Relaxed structures: MnFeNiGa

In MnFeNiGa, every Ni atom was replaced by Pd or Pt. Each began in the structure of MnFeNiGa, and the atoms and the lattice relaxed within its symmetry.

MnFeNiGa (F-43m), spin-polarized, relaxed in BLYP (VASP):
{"group": "F-43m", "cell": {"a": 5.842}, "sites": [["Fe", "4c", 0.25, 0.25, 0.25], ["Ga", "4b", 0, 0, 0.5], ["Mn", "4a", 0, 0, 0], ["Ni", "4d", 0.25, 0.25, 0.75]]}

MnFeNiGa (F-43m), spin-polarized, relaxed in TM (VASP):
{"group": "F-43m", "cell": {"a": 5.683}, "sites": [["Fe", "4c", 0.25, 0.25, 0.25], ["Ga", "4b", 0, 0, 0.5], ["Mn", "4a", 0, 0, 0], ["Ni", "4d", 0.25, 0.25, 0.75]]}

MnFePdGa (F-43m), spin-polarized, relaxed in BLYP (VASP):
{"group": "F-43m", "cell": {"a": 6.067}, "sites": [["Fe", "4c", 0.25, 0.25, 0.25], ["Ga", "4b", 0, 0, 0.5], ["Mn", "4a", 0, 0, 0], ["Pd", "4d", 0.25, 0.25, 0.75]]}

MnFePdGa (F-43m), spin-polarized, relaxed in TM (VASP):
{"group": "F-43m", "cell": {"a": 5.899}, "sites": [["Fe", "4c", 0.25, 0.25, 0.25], ["Ga", "4b", 0, 0, 0.5], ["Mn", "4a", 0, 0, 0], ["Pd", "4d", 0.25, 0.25, 0.75]]}

MnFePdGa (F-43m), spin-polarized, relaxed in r2SCAN (VASP) (doubtful):
{"group": "F-43m", "cell": {"a": 6.024}, "sites": [["Fe", "4c", 0.25, 0.25, 0.25], ["Ga", "4b", 0, 0, 0.5], ["Mn", "4a", 0, 0, 0], ["Pd", "4d", 0.25, 0.25, 0.75]]}

MnFePdGa (F-43m), spin-polarized, relaxed in HSE06 (our DFT code) (doubtful):
{"group": "F-43m", "cell": {"a": 6.141}, "sites": [["Fe", "4c", 0.25, 0.25, 0.25], ["Ga", "4b", 0, 0, 0.5], ["Mn", "4a", 0, 0, 0], ["Pd", "4d", 0.25, 0.25, 0.75]]}

MnFePtGa (F-43m), spin-polarized, relaxed in PBEsol (our DFT code):
{"group": "F-43m", "cell": {"a": 5.893}, "sites": [["Fe", "4c", 0.25, 0.25, 0.25], ["Ga", "4b", 0, 0, 0.5], ["Mn", "4a", 0, 0, 0], ["Pt", "4d", 0.25, 0.25, 0.75]]}

MnFePtGa (F-43m), spin-polarized, relaxed in BLYP (VASP):
{"group": "F-43m", "cell": {"a": 6.089}, "sites": [["Fe", "4c", 0.25, 0.25, 0.25], ["Ga", "4b", 0, 0, 0.5], ["Mn", "4a", 0, 0, 0], ["Pt", "4d", 0.25, 0.25, 0.75]]}

MnFePtGa (F-43m), spin-polarized, relaxed in TM (VASP):
{"group": "F-43m", "cell": {"a": 5.912}, "sites": [["Fe", "4c", 0.25, 0.25, 0.25], ["Ga", "4b", 0, 0, 0.5], ["Mn", "4a", 0, 0, 0], ["Pt", "4d", 0.25, 0.25, 0.75]]}

MnFePtGa (F-43m), spin-polarized, relaxed in r2SCAN (VASP) (doubtful):
{"group": "F-43m", "cell": {"a": 6.027}, "sites": [["Fe", "4c", 0.25, 0.25, 0.25], ["Ga", "4b", 0, 0, 0.5], ["Mn", "4a", 0, 0, 0], ["Pt", "4d", 0.25, 0.25, 0.75]]}

MnFePtGa (F-43m), spin-polarized, relaxed in HSE06 (our DFT code) (doubtful):
{"group": "F-43m", "cell": {"a": 6.13}, "sites": [["Fe", "4c", 0.25, 0.25, 0.25], ["Ga", "4b", 0, 0, 0.5], ["Mn", "4a", 0, 0, 0], ["Pt", "4d", 0.25, 0.25, 0.75]]}

MnFePtGa (F-43m), held on the lattice of MnFeNiGa, spin-polarized, relaxed in PBEsol (our DFT code):
{"group": "F-43m", "cell": {"a": 5.666}, "sites": [["Fe", "4c", 0.25, 0.25, 0.25], ["Ga", "4b", 0, 0, 0.5], ["Mn", "4a", 0, 0, 0], ["Pt", "4d", 0.25, 0.25, 0.75]]}

MnFePtGa (F-43m), held on the lattice of MnFeNiGa, spin-polarized, relaxed in BLYP (VASP):
{"group": "F-43m", "cell": {"a": 5.842}, "sites": [["Fe", "4c", 0.25, 0.25, 0.25], ["Ga", "4b", 0, 0, 0.5], ["Mn", "4a", 0, 0, 0], ["Pt", "4d", 0.25, 0.25, 0.75]]}

MnFePtGa (F-43m), held on the lattice of MnFeNiGa, spin-polarized, relaxed in TM (VASP):
{"group": "F-43m", "cell": {"a": 5.683}, "sites": [["Fe", "4c", 0.25, 0.25, 0.25], ["Ga", "4b", 0, 0, 0.5], ["Mn", "4a", 0, 0, 0], ["Pt", "4d", 0.25, 0.25, 0.75]]}

MnFePtGa (F-43m), held on the lattice of MnFeNiGa, spin-polarized, relaxed in r2SCAN (VASP):
{"group": "F-43m", "cell": {"a": 5.721}, "sites": [["Fe", "4c", 0.25, 0.25, 0.25], ["Ga", "4b", 0, 0, 0.5], ["Mn", "4a", 0, 0, 0], ["Pt", "4d", 0.25, 0.25, 0.75]]}

MnFePtGa (F-43m), held on the lattice of MnFeNiGa, spin-polarized, relaxed in HSE06 (our DFT code) (doubtful):
{"group": "F-43m", "cell": {"a": 5.952}, "sites": [["Fe", "4c", 0.25, 0.25, 0.25], ["Ga", "4b", 0, 0, 0.5], ["Mn", "4a", 0, 0, 0], ["Pt", "4d", 0.25, 0.25, 0.75]]}
